Crystal record: Ag2CuSiS4 (I-4)

The starting structure is a calculated one from the Alexandria database (agm004786039).

The geometry is from r2SCAN (500 eV cutoff) under symmetry constraints. Values from PBEsol follow a separate relaxation.

Computing times, on virtual CPUs of a shared AMD EPYC server
Method | k-points | One run
r2SCAN | 9×9×9 | 2.4 min on 1 CPU
PBEsol | 9×9×9 | 87 s on 1 CPU
r2SCAN+SOC | 9×9×9 | 1.8 min on 4 CPUs
HSE12s | 7×7×7 | 91 s on 8 CPUs
HSE06 | 7×7×7 | 81 s on 8 CPUs
One run is the wall time to compute the 8-atom cell from scratch, at fixed geometry with those k-points, plus any analysis of its bands, orbitals and charges, which differs between methods.

The formation energy's elemental references include the S8 molecule. The resistivity is only the part that phonons cause in a perfect, ordered crystal, by the Boltzmann equation with harmonic phonons and no thermal expansion. In tests, half of 74 compounds measured 1.1 to 2 times r2SCAN's value, or 1.2 to 2.1 times PBEsol's, in part from their defects. A quarter measured more, carbides often several times as much, and a few about a third less than was computed. With a mean free path under about 3 nm a real metal's resistivity begins to saturate. That is left out, and may be why PBEsol puts titanium's and vanadium's about 25% high. Vanadium's is 60% high in r2SCAN, which makes its coupling too strong. The mean over directions is the inverse of the mean conductivity, and is near a polycrystal's value.

data_Ag2CuSiS4
_symmetry_space_group_name_H-M 'I-4'
_symmetry_Int_Tables_number 82
_cell_length_a 5.588
_cell_length_b 5.588
_cell_length_c 10.31
_cell_angle_alpha 90
_cell_angle_beta 90
_cell_angle_gamma 90
loop_
_atom_site_label
_atom_site_fract_x
_atom_site_fract_y
_atom_site_fract_z
Si1 0 0.5 0.25
S1 0.2013 0.2625 0.3704
Cu1 0 0 0.5
Ag1 0 0 0
Ag2 0.5 0 0.25

Method | Formation energy (eV/atom) | Volume per atom (Å³) | Resistivity from phonons at 300 K (mean over directions), in μΩ cm | Bulk modulus (GPa)
r2SCAN | −0.440 | 20.12 | n/a | n/a
PBEsol | −0.360 | 19.48 | 134 | 79

It has no band gap in r2SCAN, and the states at the Fermi level are mainly S p and Cu d. It has none in HSE12s or HSE06 either.

At 0 K, r2SCAN finds no imaginary vibration in a supercell of 64 atoms.